Relaxed structures: Ga4PAs3

In Ga4PAs3, a fraction x of the Ga atoms was replaced by Al. Every composition used one cell of 16 atoms with 8 of these sites, and the atoms and the lattice relaxed.

Al2Ga2PAs3 (Amm2), relaxed in PBEsol (VASP):
{"group": "Amm2", "cell": {"a": 3.973, "b": 7.945, "c": 11.229}, "sites": [["Al", "2b", 0.5, 0, 0.1198], ["Al", "2b", 0.5, 0, 0.6257], ["As", "2a", 0, 0, 0.5001], ["As", "4e", 0.5, 0.2491, 0.2501], ["Ga", "4d", 0, 0.2452, 0.8772], ["P", "2a", 0, 0, 0.9998]]}
